WIr2Si2 (P-3m1)

WIr2Si2 was built from RuIr2Si2 (P-3m1) by replacing Ru by W.

Method
r2SCAN: meta-GGA DFT (our DFT code), gave the structure
PBEsol: plane-wave DFT (our DFT code), relaxed for itself

Computing times, on virtual CPUs of a shared AMD EPYC server
Method | k-points | One run
r2SCAN (our DFT code) | 10×10×7 | 31 s on 1 CPU
PBEsol (our DFT code) | 10×10×7 | 16 s on 1 CPU
OFR2 (VASP) | 10×10×7 | not given
r2SCAN+rVV10 (VASP) | 10×10×7 | not given
One run is the wall time to compute the 5-atom cell from scratch, at fixed geometry with those k-points, plus any analysis of its bands, orbitals and charges, which differs between methods.

The plasma energy is the unscreened one, from the bands' slopes on the Fermi surface, which was sampled on a fine grid of its own, and not on the k-mesh. It is not the plasmon's energy, which is shifted by transitions between bands. Among metals that have been measured, Drude fits to optical data mostly come within 10% of such values for simple and noble metals. They are up to about 40% lower for transition metals and their compounds, and lower still for strongly correlated ones. The mean over directions is a root mean square. Spin-orbit coupling can matter with Ir and W: in tests on metals with 5d elements, it lowered the plasma energy by 5% typically and 17% at most. The resistivity is only the part that phonons cause in a perfect, ordered crystal, by the Boltzmann equation with harmonic phonons and no thermal expansion. In tests, half of 74 compounds measured 1.1 to 2 times r2SCAN's value, or 1.2 to 2.1 times PBEsol's, in part from their defects. A quarter measured more, carbides often several times as much, and a few about a third less than was computed. Spin-orbit coupling is left out, and can matter with Ir or W: in tests with Ta, W, Re, Ir and Pt, leaving it out put the resistivity 4 to 36% low. With a mean free path under about 3 nm a real metal's resistivity begins to saturate. That is left out, and may be why PBEsol puts titanium's and vanadium's about 25% high. Vanadium's is 60% high in r2SCAN, which makes its coupling too strong. The mean over directions is the inverse of the mean conductivity, and is near a polycrystal's value.

Structure
The crystal is trigonal (P-3m1). Its primitive cell in JSON:
{"lattice_angstrom": [[4.0794, 0.0, 0.0], [-2.0397, 3.5328, 0.0], [0.0, 0.0, 5.1324]], "species": ["Si", "Si", "W", "Ir", "Ir"], "fractional": [[0.3333, 0.6667, 0.7871], [0.6667, 0.3333, 0.2129], [0.0, 0.0, 0.0], [0.3333, 0.6667, 0.3169], [0.6667, 0.3333, 0.6831]]}

Stability
At 0 K, r2SCAN finds no imaginary vibration in a supercell of 160 atoms, though the machine-learned potential PET-MAD-S 1.6 finds it unstable, with imaginary vibration in a supercell of 40 atoms (down to 71i cm⁻¹).

Properties
Formation energy (eV/atom): r2SCAN gives −0.226, PBEsol gives −0.236
Volume per atom (Å³): r2SCAN gives 14.79, PBEsol gives 14.67
Resistivity from phonons at 300 K (mean over directions), in μΩ cm: r2SCAN gives 35.4, PBEsol gives 34.6
Drude plasma energy (mean over directions), in eV: r2SCAN gives 5.70, PBEsol gives 5.67

It has no band gap in r2SCAN, and the states at the Fermi level are mainly W d and Ir d. The hybrid HSE06 in our DFT code has no result, as it relaxes the crystal to another structure.